Tetragonal V2Pd3Zn from first principles

V2Pd3Zn was built from V2Pt3Zn (P4/mmm) by replacing Pt by Pd.

Method
VASP relaxed the cell in r2SCAN, with PBE PAW potentials (V_sv, Zn, Pd), a 500 eV cutoff, Gaussian smearing of 0.1 eV. A copy was also relaxed with PBEsol (VASP), the machine-learned potential PET-OMat-S and SOGGA11 (VASP).

Computing times, on virtual CPUs of a shared Intel Xeon server
Method | k-points | One run
r2SCAN (VASP) | 14×14×4 | not given
r2SCAN (GPAW) | 14×14×4 | 2.9 min on 8 CPUs
PBEsol (VASP) | 14×14×4 | not given
SOGGA11 (VASP) | 14×14×4 | not given
PET-OMat-S | n/a | under 1 s on 1 CPU
One run is the wall time to compute the 6-atom cell from scratch, at fixed geometry with those k-points, plus any analysis of its bands, orbitals and charges, which differs between methods.

SOGGA11 is a GGA of the Minnesota family, which keeps the gradient expansion to second order and was otherwise fitted to molecules. The density of states is a broadened average over interpolated bands, and can be 20% or more from the value at the Fermi level itself.

Structure
The crystal is tetragonal (P4/mmm). Its primitive cell in JSON:
{"lattice_angstrom": [[0.0, -1.9245, 1.9245], [0.0, 1.9245, 1.9245], [-11.2993, 0.0, 0.0]], "species": ["V", "V", "Zn", "Pd", "Pd", "Pd"], "fractional": [[0.0, 0.0, 0.1699], [0.0, 0.0, 0.8301], [0.0, 0.0, 0.5], [0.5, 0.5, 0.0], [0.5, 0.5, 0.3354], [0.5, 0.5, 0.6646]]}

Properties
Method | Formation energy (eV/atom) | Volume per atom (Å³) | Bulk modulus (GPa) | Density of states at E_F (states/eV per atom)
r2SCAN | −0.313 | 13.95 | n/a | 0.72
PBEsol | −0.329 | 13.66 | n/a | 0.72
PET-OMat-S | −0.308 | 14.28 | 172 | n/a
SOGGA11 | −0.355 | 14.56 | n/a | 0.80

It has no band gap in r2SCAN, and the states at the Fermi level are mainly V d and Pd d.

Stability
At 0 K, PET-OMat-S finds no imaginary vibration at the zone centre.